Relaxed structures: Ag2AlGaSe4

One point defect at a time was put into Ag2AlGaSe4: Al-on-Ag antisite (site 2 of 2); Se vacancy. The perfect cell has 40 atoms. Its lattice was held, and the atoms relaxed.

A neutral Al-on-Ag antisite (site 2 of 2) in Ag2AlGaSe4 (I-4), 40-atom cell, relaxed in PBE:
{"group": "I-4", "cell": {"a": 13.502, "c": 11.188}, "sites": [["Ag", "2b", 0, 0, 0.5], ["Ag", "8g", 0.0983, 0.198, 0.2535], ["Ag", "8g", 0.1002, 0.6963, 0.9948], ["Al", "2c", 0, 0.5, 0.25], ["Al", "2d", 0, 0.5, 0.75], ["Al", "8g", 0.1016, 0.2002, 0.7569], ["Ga", "2a", 0, 0, 0], ["Ga", "8g", 0.1039, 0.699, 0.4934], ["Se", "8g", 0.0379, 0.8545, 0.8748], ["Se", "8g", 0.0405, 0.3425, 0.634], ["Se", "8g", 0.0517, 0.3605, 0.1292], ["Se", "8g", 0.0661, 0.8476, 0.3726], ["Se", "8g", 0.2397, 0.2539, 0.8771]]}

A neutral Se vacancy in Ag2AlGaSe4 (I-4), 40-atom cell, relaxed in PBE:
39
Lattice="3.0192 9.0575 -5.5939 9.0575 -3.0192 -5.5939 -3.0192 -9.0575 -5.5939" pbc="T T T"
Ag 9.077 0.09 -13.965
Al 6.088 -3.03 -13.949
Se 7.597 -4.297 -12.534
Se 7.479 1.661 -12.524
Se 4.707 -1.724 -12.433
Ag 5.999 -5.972 -11.151
Ga 3.022 -3.065 -11.224
Ga 9.036 2.987 -11.172
Ag 11.745 5.658 -10.896
Ag 6.096 0.083 -10.782
Se 4.029 1.583 -10.037
Se 4.355 -10.542 -9.765
Se 1.738 -1.49 -9.827
Se 4.32 -4.512 -9.718
Se 10.466 1.57 -9.726
Se 7.756 4.534 -9.739
Se 7.986 -1.406 -9.54
Ag 5.919 2.823 -8.671
Al 3.029 0.079 -8.474
Ag 6.066 -2.899 -8.433
Al 3 -6.027 -8.34
Ag 0.103 -2.946 -8.338
Al 9.358 0.121 -8.106
Se 7.48 -4.795 -7.1
Se 4.578 4.67 -7.102
Se 1.488 -4.75 -6.975
Se 4.489 -1.268 -7.035
Se 1.531 1.356 -7.023
Se 7.55 1.375 -7.026
Ga -0.573 -6.004 -6.177
Ag 3.024 -3.018 -5.57
Ga 6.043 0.021 -5.627
Ag 3.024 3.073 -5.624
Ga 0.049 0.089 -5.538
Se -1.36 -4.507 -4.263
Se 4.713 1.535 -4.182
Se 1.312 -1.514 -4.147
Ag 3.385 -0.419 -3.048
Al -0.011 -3.093 -2.841
